Orthorhombic Ta7TiC8 from first principles

The starting structure is that of TaC (Fm-3m), with 1/8 of the Ta replaced by Ti in one ordered arrangement.

How was it computed?
Structure relaxed by PBE in the program GPAW. Relaxed separately: the machine-learned potential PET-OMat-S.

Computing times, on virtual CPUs of a shared server
Method | k-points | One run
PBE (GPAW) | 10×7×3 | 3 min on 8 CPUs
PET-OMat-S | n/a | 1.1 s on 1 CPU
One run is the wall time to compute the 16-atom cell from scratch, at fixed geometry with those k-points, plus any analysis of its bands, orbitals and charges, which differs between methods.

The density of states is a broadened average over interpolated bands, and can be 20% or more from the value at the Fermi level itself. The formation energy's elemental references include diamond-cubic C. The k-mesh alone can make changes of about 3% in the density of states, so its trend here is hardly resolved.

Where are the atoms?
The crystal is orthorhombic (Pmmm). Its primitive cell in POSCAR format:
Ta7TiC8
1.0
-3.1546 0 0
0 -4.4711 0
0 0 12.6079
C Ti Ta
8 1 7
Direct
0 0.5 0.6227
0.5 0 0.749
0 0.5 0.8742
0.5 0 0
0 0.5 0.1258
0.5 0 0.251
0 0.5 0.3773
0.5 0 0.5
0.5 0.5 0.5
0 0 0.6227
0.5 0.5 0.7483
0 0 0.8748
0.5 0.5 0
0 0 0.1252
0.5 0.5 0.2517
0 0 0.3773

What does the calculation predict?
Property | PBE | PET-OMat-S
Formation energy (eV/atom) | −0.706 | −0.690
Volume per atom (Å³) | 11.11 | 11.12
Bulk modulus (GPa) | n/a | 312
Density of states within 0.4 eV of E_F (states/eV per atom) | 0.31 | n/a

It has no band gap in PBE, and the states at the Fermi level are mainly Ta d.

What is known of its stability?
At 0 K, PET-OMat-S finds no imaginary vibration in a supercell of 64 atoms.